Computed properties of Ca2SnGeF8 (P4mm)

Ca2SnGeF8 was built from Ba2SnGeF8 (P4mm; itself made from BaSnF4 by substitution) by replacing Ba by Ca.

Method
Structure relaxed by r2SCAN+rVV10 in our DFT code. Also run on that structure: the hybrid HSE06@PBE (GPAW) and LDA (VASP). Relaxed separately: rVV10 (our DFT code).

Computing times, on virtual CPUs of a shared Intel Xeon (Granite Rapids) server
Method | k-points | One run
r2SCAN+rVV10 (our DFT code) | 6×6×3 | 41 s on 1 CPU
r2SCAN+rVV10 (VASP) | 6×6×3 | not given
rVV10 (our DFT code) | 6×6×3 | 22 s on 1 CPU
LDA (VASP) | 6×6×3 | not given
r2SCAN+SOC (our DFT code) | 6×6×3 | 6 min on 1 CPU
HSE06@PBE (GPAW) | 3×3×1 | not given
One run is the wall time to compute the 12-atom cell from scratch, at fixed geometry with those k-points, plus any analysis of its bands, orbitals and charges, which differs between methods.

A machine-learned potential finds that this structure, once disturbed, distorts and gains at least 92 meV per atom. A review of the runs doubts the harmonic-mean electron mass from r2SCAN+SOC (our DFT code), as the result may have an error that comes from the set-up or the analysis.

Structure
The crystal is tetragonal (P4mm). Its primitive cell in POSCAR format:
Ca2SnGeF8
1.0
4.1185 0 0
0 4.1185 0
0 0 9.7158
F Ge Sn Ca
8 1 1 2
Direct
0 0.5 0.7964
0.5 0 0.7964
0.5 0 0.1999
0 0.5 0.1999
0 0.5 0.4966
0.5 0 0.4966
0 0 0.3342
0.5 0.5 0.6601
0 0 0.1447
0.5 0.5 0.8767
0 0 0.6125
0.5 0.5 0.3862

Sn has 5 F at 2.10 to 2.20 Å; Ge has 5 F at 1.84 to 2.13 Å.

Properties
Property | r2SCAN+rVV10 | HSE06@PBE | rVV10 | LDA
Band gap (eV) | 4.13 | 4.68 | 3.75 | 3.66
Formation energy (eV/atom) | −3.221 | n/a | −3.113 | n/a
Volume per atom (Å³) | 13.73 | n/a | 14.43 | n/a
Harmonic-mean electron mass (m_e) | 0.716 | n/a | 0.718 | n/a

In r2SCAN+rVV10 the gap is nearly direct; the valence edge is mainly F p and Sn s; the conduction edge is mainly Sn p, Ge p and F p.